Orthorhombic Mg2CdZn2Se5 from first principles

Mg2CdZn2Se5 was built from Mg2CdZn2O5 (Imm2; itself made from ZnO by substitution) by replacing O by Se.

Method
The geometry is from r2SCAN (500 eV cutoff) under symmetry constraints. Single-point runs followed with the hybrid HSEsol. Values from PBEsol follow a separate relaxation.

Computing times, on virtual CPUs of a shared Intel Xeon (Granite Rapids) server
Method | k-points | One run
r2SCAN | 6×6×6 | 2.2 min on 4 CPUs
PBEsol | 6×6×6 | 4 min on 1 CPU
r2SCAN+D3(BJ)-ATM | 6×6×6 | 2.8 min on 2 CPUs
HSEsol | 4×4×4 | 2.4 min on 12 CPUs
One run is the wall time to compute the 10-atom cell from scratch, at fixed geometry with those k-points, plus any analysis of its bands, orbitals and charges, which differs between methods.

Structure
{"space_group": "Imm2 (No. 44)", "abc_angstrom": [4.137, 4.14, 29.53], "angles": [90, 90, 90], "sites": [["Se", "2b", 0, 0.5, 0.0514], ["Se", "2b", 0.5, 0, 0.1437], ["Se", "2b", 0, 0.5, 0.2464], ["Se", "2b", 0.5, 0, 0.3488], ["Se", "2b", 0, 0.5, 0.4596], ["Mg", "2a", 0, 0, 0.1951], ["Mg", "2a", 0, 0, 0.7979], ["Zn", "2a", 0, 0, 0.0054], ["Zn", "2a", 0, 0, 0.5976], ["Cd", "2a", 0, 0, 0.4043]]}

Properties
Band gap (eV): r2SCAN gives 2.00, HSEsol gives 2.32, PBEsol gives 1.36
Formation energy (eV/atom): r2SCAN gives −1.067, PBEsol gives −0.855
Volume per atom (Å³): r2SCAN gives 25.29, PBEsol gives 24.94
Mean static permittivity: r2SCAN gives 8.4, PBEsol gives 9.2
Bulk modulus (GPa): PBEsol gives 55
Harmonic-mean electron mass (m_e): r2SCAN gives 0.163, PBEsol gives 0.125

In r2SCAN the gap is direct; the valence edge is mainly Se p; the conduction edge is mainly Zn s, Se s, Cd s and Mg s.

Stability
At 0 K, r2SCAN finds no imaginary vibration at the zone centre.